Orthorhombic La2NiGaSi2 from first principles

The starting structure is a calculated one, made by putting other elements into a structure from the Materials Project or the Crystallography Open Database and relaxing it with the learned potential PET-OMat.

PBEsol: plane-wave DFT (our DFT code), gave the structure
HSE06: hybrid DFT (our DFT code), at the PBEsol geometry
PET-OMat-S: machine-learned potential, relaxed for itself
r2SCAN: meta-GGA DFT (VASP), at the PBEsol geometry

Computing times, on virtual CPUs of a shared AMD EPYC server
Method | k-points | One run
PBEsol (our DFT code) | 9×9×9 | 70 s on 1 CPU
r2SCAN (VASP) | 9×9×9 | not given
rMS-RPBEl (VASP) | 9×9×9 | not given
HSE06 (our DFT code) | 9×9×9 | 74 s on 8 CPUs
PET-OMat-S | n/a | under 1 s on 1 CPU
One run is the wall time to compute the 6-atom cell from scratch, at fixed geometry with those k-points, plus any analysis of its bands, orbitals and charges, which differs between methods.

The properties listed below are for a state with no moment on Ni. HSE06 tends to make a metal's bands too wide and its moments too large, so a GGA is often nearer to measurement. The density of states is a broadened average over interpolated bands, and can be 20% or more from the value at the Fermi level itself.

Formation energy (eV/atom): PBEsol gives −0.764, PET-OMat-S gives −0.751
Volume per atom (Å³): PBEsol gives 20.81, PET-OMat-S gives 21.55
Bulk modulus (GPa): PBEsol gives 92, PET-OMat-S gives 82
Density of states at E_F (states/eV per atom): PBEsol gives 0.70, HSE06 gives 0.37, r2SCAN gives 0.54
Shear modulus (GPa): PBEsol gives 45, PET-OMat-S gives 42
Debye temperature from elasticity (K): PBEsol gives 328, PET-OMat-S gives 319
Highest phonon at Γ (cm⁻¹): PBEsol gives 335, PET-OMat-S gives 322

It has no band gap in PBEsol. It has none in HSE06 either.

At 0 K, PBEsol finds no imaginary vibration at the zone centre.

data_La2NiGaSi2
_symmetry_space_group_name_H-M 'Imm2'
_symmetry_Int_Tables_number 44
_cell_length_a 4.149
_cell_length_b 4.191
_cell_length_c 14.36
_cell_angle_alpha 90
_cell_angle_beta 90
_cell_angle_gamma 90
loop_
_atom_site_label
_atom_site_fract_x
_atom_site_fract_y
_atom_site_fract_z
Si1 0 0 0.5789
Si2 0 0.5 0.3429
Ni1 0 0 0.4189
Ga1 0 0.5 0.1718
La1 0 0 0.0001
La2 0.5 0 0.2604